Orthorhombic Mn3Cu2Mg3 from first principles

This crystal was derived from Ni3Cu2Zn3 (Immm) by replacing Ni by Mn, then replacing Zn by Mg.

Structure relaxed by r2SCAN in the program VASP. Relaxed separately: PBEsol (VASP) and the machine-learned potential PET-OMat-S.

Computing times, on virtual CPUs of a shared Intel Xeon server
Method | k-points | One run
r2SCAN (VASP) | 9×9×9 | not given
PBEsol (VASP) | 9×9×9 | not given
PET-OMat-S | n/a | under 1 s on 1 CPU
PBEsol+DMFT (w2dynamics) | 8×8×8 | 12 min on 8 CPUs
One run is the wall time to compute the 8-atom cell from scratch, at fixed geometry with those k-points, plus any analysis of its bands, orbitals and charges, which differs between methods. DMFT's k-points and times are for primitive cells, which can have fewer atoms, and one run covers its bands and all the iterations of its loop.

r2SCAN tends to overstate a metal's moments. The formation energy's elemental references include antiferromagnetic fcc Mn. The density of states is a broadened average over interpolated bands, and can be 20% or more from the value at the Fermi level itself. Bulk Mn3Cu2Mg3 was computed with parallel spins. At its relaxed geometry under PBEsol, one antiparallel start ends about 20 meV per magnetic atom higher, and no other order was tried.

The crystal is orthorhombic (Immm). Its primitive cell in extended XYZ format, in Å:
8
Lattice="0 -4.1926 0 -4.2098 0 0 2.1049 2.0963 -7.3607" pbc="T T T"
Mn 0 0 0
Mn -2.105 0 -2.095
Mn 0 -2.096 -5.266
Cu -2.105 -2.096 -3.709
Cu 0 0 -3.651
Mg -2.105 -2.096 0
Mg -2.105 0 -5.253
Mg 0 -2.096 -2.108

Property | r2SCAN | PBEsol | PET-OMat-S
Formation energy (eV/atom) | 0.038 | 0.273 | 0.172
Spin moment per atom (μB) | 1.51 | 1.30 | n/a
Volume per atom (Å³) | 16.24 | 15.02 | 15.51
Bulk modulus (GPa) | n/a | n/a | 62
Density of states at E_F (states/eV per atom) | 0.48 | 0.80 | n/a

It has no band gap in r2SCAN, and the states at the Fermi level are mainly Mn d. Dynamical mean-field theory (PBEsol+DMFT in w2dynamics; U = 6 eV and J = 0.76 eV on Mn d) describes the paramagnet at 600 K. Such results depend on U and J. The paramagnet is a metal whose carriers scatter strongly off the large moments of Mn, so no mass enhancement is given. It has unscreened d moments of up to 3.7 μB.

At 0 K, PET-OMat-S finds no imaginary vibration in a supercell of 32 atoms. In r2SCAN it is unstable against its elements.